Relaxed structures: Mo2IrCo5

Shear strain was applied to Mo2IrCo5 between [010] and [100]. The strain is the decrease of the right angle between them, in hundredths of a radian. Indices refer to the conventional cell of the ordered crystal (Amm2). On the hexagonal axes of the simpler crystal in which Co and Ir aren't told apart, [010] is of the type <11-20> and [100] is of the type <0001>. Only the atoms relaxed in the strained cells.

Mo2IrCo5 (Amm2), spin-polarized, relaxed in r2SCAN (VASP):
{"group": "Amm2", "cell": {"a": 4.169, "b": 5.19, "c": 8.896}, "sites": [["Co", "2a", 0, 0, 0.5042], ["Co", "4d", 0, 0.2481, 0.7623], ["Co", "4e", 0.5, 0.2444, 0.4229], ["Ir", "2b", 0.5, 0, 0.178], ["Mo", "2a", 0, 0, 0.0006], ["Mo", "2b", 0.5, 0, 0.673]]}

Mo2IrCo5 (Amm2), spin-polarized, relaxed in rev-vdW-DF2 (VASP):
{"group": "Amm2", "cell": {"a": 4.117, "b": 5.202, "c": 8.904}, "sites": [["Co", "2a", 0, 0, 0.5035], ["Co", "4d", 0, 0.2493, 0.7618], ["Co", "4e", 0.5, 0.2433, 0.4232], ["Ir", "2b", 0.5, 0, 0.1805], ["Mo", "2a", 0, 0, 0.9996], ["Mo", "2b", 0.5, 0, 0.6727]]}

Mo2IrCo5 (Amm2), spin-polarized, relaxed in MS-PBEl (VASP):
{"group": "Amm2", "cell": {"a": 4.155, "b": 5.174, "c": 8.868}, "sites": [["Co", "2a", 0, 0, 0.5039], ["Co", "4d", 0, 0.25, 0.7618], ["Co", "4e", 0.5, 0.2442, 0.4229], ["Ir", "2b", 0.5, 0, 0.1785], ["Mo", "2a", 0, 0, 0.001], ["Mo", "2b", 0.5, 0, 0.6734]]}

Mo2IrCo5 (Amm2), +0.75% shear strain between [010] and [100], spin-polarized, relaxed in r2SCAN (VASP) (doubtful: the differences between the cells may be largely numerical noise or rounding):
{"group": "C2", "cell": {"a": 5.19, "b": 8.896, "c": 4.169, "beta": 90.43}, "sites": [["Co", "2a", 0, 0.4959, 0], ["Co", "4c", 0.2444, 0.5771, 0.4999], ["Co", "4c", 0.2482, 0.2377, 0.9997], ["Ir", "2b", 0, 0.8219, 0.5], ["Mo", "2a", 0, 0.9994, 0], ["Mo", "2b", 0, 0.327, 0.5]]}

Mo2IrCo5 (Amm2), +0.75% shear strain between [010] and [100], spin-polarized, relaxed in PBEsol (GPAW):
{"group": "C2", "cell": {"a": 5.172, "b": 8.859, "c": 4.099, "beta": 90.43}, "sites": [["Co", "2a", 0, 0.4965, 0], ["Co", "4c", 0.2435, 0.5768, 0.4999], ["Co", "4c", 0.2498, 0.2385, 0.9995], ["Ir", "2b", 0, 0.8196, 0.5], ["Mo", "2a", 0, 0.9998, 0], ["Mo", "2b", 0, 0.3272, 0.5]]}

Mo2IrCo5 (Amm2), +1.5% shear strain between [010] and [100], spin-polarized, relaxed in r2SCAN (VASP):
{"group": "C2", "cell": {"a": 5.19, "b": 8.896, "c": 4.169, "beta": 90.86}, "sites": [["Co", "2a", 0, 0.4959, 0], ["Co", "4c", 0.2444, 0.5771, 0.4997], ["Co", "4c", 0.2482, 0.2377, 0.9994], ["Ir", "2b", 0, 0.822, 0.5], ["Mo", "2a", 0, 0.9994, 0], ["Mo", "2b", 0, 0.327, 0.5]]}

Mo2IrCo5 (Amm2), +1.5% shear strain between [010] and [100], spin-polarized, relaxed in PBEsol (GPAW):
{"group": "C2", "cell": {"a": 5.172, "b": 8.859, "c": 4.099, "beta": 90.86}, "sites": [["Co", "2a", 0, 0.4964, 0], ["Co", "4c", 0.2435, 0.5768, 0.4998], ["Co", "4c", 0.2498, 0.2385, 0.999], ["Ir", "2b", 0, 0.8196, 0.5], ["Mo", "2a", 0, 0.9998, 0], ["Mo", "2b", 0, 0.3272, 0.5]]}

Mo2IrCo5 (Amm2), +2.25% shear strain between [010] and [100], spin-polarized, relaxed in r2SCAN (VASP):
{"group": "C2", "cell": {"a": 5.19, "b": 8.896, "c": 4.169, "beta": 91.29}, "sites": [["Co", "2a", 0, 0.4958, 0], ["Co", "4c", 0.2444, 0.5772, 0.4996], ["Co", "4c", 0.2482, 0.2376, 0.999], ["Ir", "2b", 0, 0.822, 0.5], ["Mo", "2a", 0, 0.9994, 0], ["Mo", "2b", 0, 0.3271, 0.5]]}

Mo2IrCo5 (Amm2), +2.25% shear strain between [010] and [100], spin-polarized, relaxed in PBEsol (GPAW):
{"group": "C2", "cell": {"a": 5.172, "b": 8.859, "c": 4.099, "beta": 91.29}, "sites": [["Co", "2a", 0, 0.4964, 0], ["Co", "4c", 0.2434, 0.5769, 0.4996], ["Co", "4c", 0.2498, 0.2385, 0.9985], ["Ir", "2b", 0, 0.8196, 0.5], ["Mo", "2a", 0, 0.9998, 0], ["Mo", "2b", 0, 0.3273, 0.5]]}

Mo2IrCo5 (Amm2), +2.25% shear strain between [010] and [100], spin-polarized, relaxed in rev-vdW-DF2 (VASP):
{"group": "C2", "cell": {"a": 5.202, "b": 8.904, "c": 4.117, "beta": 91.29}, "sites": [["Co", "2a", 0, 0.4965, 0], ["Co", "4c", 0.2432, 0.5769, 0.4996], ["Co", "4c", 0.2494, 0.2381, 0.9984], ["Ir", "2b", 0, 0.8196, 0.5], ["Mo", "2a", 0, 0.0004, 0], ["Mo", "2b", 0, 0.3273, 0.5]]}

Mo2IrCo5 (Amm2), +2.25% shear strain between [010] and [100], spin-polarized, relaxed in MS-PBEl (VASP):
{"group": "C2", "cell": {"a": 5.174, "b": 8.868, "c": 4.156, "beta": 91.29}, "sites": [["Co", "2a", 0, 0.496, 0], ["Co", "4c", 0.2443, 0.5772, 0.4993], ["Co", "4c", 0.25, 0.7382, 0.0008], ["Ir", "2b", 0, 0.8216, 0.5], ["Mo", "2a", 0, 0.9989, 0], ["Mo", "2b", 0, 0.3267, 0.5]]}
